Relaxed structures: Sc6AlSn

In Sc6AlSn, every Sc atom was replaced by Ti, Y or Zr. Each began in the structure of Sc6AlSn, and the atoms and the lattice relaxed within its symmetry.

Sc6AlSn (P4/mmm), relaxed in BEEF-vdW (VASP):
{"group": "P4/mmm", "cell": {"a": 4.46, "c": 8.931}, "sites": [["Al", "1c", 0.5, 0.5, 0], ["Sc", "1a", 0, 0, 0], ["Sc", "1b", 0, 0, 0.5], ["Sc", "4i", 0, 0.5, 0.2427], ["Sn", "1d", 0.5, 0.5, 0.5]]}

Sc6AlSn (P4/mmm), relaxed in optB88-vdW (VASP):
{"group": "P4/mmm", "cell": {"a": 4.434, "c": 8.879}, "sites": [["Al", "1c", 0.5, 0.5, 0], ["Sc", "1a", 0, 0, 0], ["Sc", "1b", 0, 0, 0.5], ["Sc", "4i", 0, 0.5, 0.2435], ["Sn", "1d", 0.5, 0.5, 0.5]]}

Ti6AlSn (P4/mmm), relaxed in PBEsol (our DFT code):
{"group": "P4/mmm", "cell": {"a": 3.998, "c": 8.356}, "sites": [["Al", "1c", 0.5, 0.5, 0], ["Sn", "1d", 0.5, 0.5, 0.5], ["Ti", "1a", 0, 0, 0], ["Ti", "1b", 0, 0, 0.5], ["Ti", "4i", 0, 0.5, 0.2381]]}

Ti6AlSn (P4/mmm), relaxed in BEEF-vdW (VASP):
{"group": "P4/mmm", "cell": {"a": 4.046, "c": 8.447}, "sites": [["Al", "1c", 0.5, 0.5, 0], ["Sn", "1d", 0.5, 0.5, 0.5], ["Ti", "1a", 0, 0, 0], ["Ti", "1b", 0, 0, 0.5], ["Ti", "4i", 0, 0.5, 0.2374]]}

Ti6AlSn (P4/mmm), relaxed in optB88-vdW (VASP):
{"group": "P4/mmm", "cell": {"a": 4.032, "c": 8.422}, "sites": [["Al", "1c", 0.5, 0.5, 0], ["Sn", "1d", 0.5, 0.5, 0.5], ["Ti", "1a", 0, 0, 0], ["Ti", "1b", 0, 0, 0.5], ["Ti", "4i", 0, 0.5, 0.2371]]}

Y6AlSn (P4/mmm), relaxed in PBEsol (our DFT code):
{"group": "P4/mmm", "cell": {"a": 4.734, "c": 9.46}, "sites": [["Al", "1c", 0.5, 0.5, 0], ["Sn", "1d", 0.5, 0.5, 0.5], ["Y", "1a", 0, 0, 0], ["Y", "1b", 0, 0, 0.5], ["Y", "4i", 0, 0.5, 0.2468]]}

Y6AlSn (P4/mmm), relaxed in BEEF-vdW (VASP):
{"group": "P4/mmm", "cell": {"a": 4.802, "c": 9.598}, "sites": [["Al", "1c", 0.5, 0.5, 0], ["Sn", "1d", 0.5, 0.5, 0.5], ["Y", "1a", 0, 0, 0], ["Y", "1b", 0, 0, 0.5], ["Y", "4i", 0, 0.5, 0.2454]]}

Y6AlSn (P4/mmm), relaxed in optB88-vdW (VASP):
{"group": "P4/mmm", "cell": {"a": 4.774, "c": 9.544}, "sites": [["Al", "1c", 0.5, 0.5, 0], ["Sn", "1d", 0.5, 0.5, 0.5], ["Y", "1a", 0, 0, 0], ["Y", "1b", 0, 0, 0.5], ["Y", "4i", 0, 0.5, 0.2461]]}

Zr6AlSn (P4/mmm), relaxed in PBEsol (our DFT code):
{"group": "P4/mmm", "cell": {"a": 4.322, "c": 8.934}, "sites": [["Al", "1c", 0.5, 0.5, 0], ["Sn", "1d", 0.5, 0.5, 0.5], ["Zr", "1a", 0, 0, 0], ["Zr", "1b", 0, 0, 0.5], ["Zr", "4i", 0, 0.5, 0.2405]]}

Zr6AlSn (P4/mmm), relaxed in BEEF-vdW (VASP):
{"group": "P4/mmm", "cell": {"a": 4.385, "c": 9.053}, "sites": [["Al", "1c", 0.5, 0.5, 0], ["Sn", "1d", 0.5, 0.5, 0.5], ["Zr", "1a", 0, 0, 0], ["Zr", "1b", 0, 0, 0.5], ["Zr", "4i", 0, 0.5, 0.2402]]}

Zr6AlSn (P4/mmm), relaxed in optB88-vdW (VASP):
{"group": "P4/mmm", "cell": {"a": 4.366, "c": 9.032}, "sites": [["Al", "1c", 0.5, 0.5, 0], ["Sn", "1d", 0.5, 0.5, 0.5], ["Zr", "1a", 0, 0, 0], ["Zr", "1b", 0, 0, 0.5], ["Zr", "4i", 0, 0.5, 0.2399]]}

Y6AlSn (P4/mmm), held on the lattice of Sc6AlSn, relaxed in r2SCAN (our DFT code):
{"group": "P4/mmm", "cell": {"a": 4.466, "c": 8.944}, "sites": [["Al", "1c", 0.5, 0.5, 0], ["Sn", "1d", 0.5, 0.5, 0.5], ["Y", "1a", 0, 0, 0], ["Y", "1b", 0, 0, 0.5], ["Y", "4i", 0, 0.5, 0.2453]]}

Y6AlSn (P4/mmm), held on the lattice of Sc6AlSn, relaxed in PBEsol (our DFT code):
{"group": "P4/mmm", "cell": {"a": 4.408, "c": 8.822}, "sites": [["Al", "1c", 0.5, 0.5, 0], ["Sn", "1d", 0.5, 0.5, 0.5], ["Y", "1a", 0, 0, 0], ["Y", "1b", 0, 0, 0.5], ["Y", "4i", 0, 0.5, 0.2456]]}

Y6AlSn (P4/mmm), held on the lattice of Sc6AlSn, relaxed in BEEF-vdW (VASP):
{"group": "P4/mmm", "cell": {"a": 4.46, "c": 8.931}, "sites": [["Al", "1c", 0.5, 0.5, 0], ["Sn", "1d", 0.5, 0.5, 0.5], ["Y", "1a", 0, 0, 0], ["Y", "1b", 0, 0, 0.5], ["Y", "4i", 0, 0.5, 0.245]]}

Y6AlSn (P4/mmm), held on the lattice of Sc6AlSn, relaxed in optB88-vdW (VASP):
{"group": "P4/mmm", "cell": {"a": 4.434, "c": 8.879}, "sites": [["Al", "1c", 0.5, 0.5, 0], ["Sn", "1d", 0.5, 0.5, 0.5], ["Y", "1a", 0, 0, 0], ["Y", "1b", 0, 0, 0.5], ["Y", "4i", 0, 0.5, 0.2452]]}
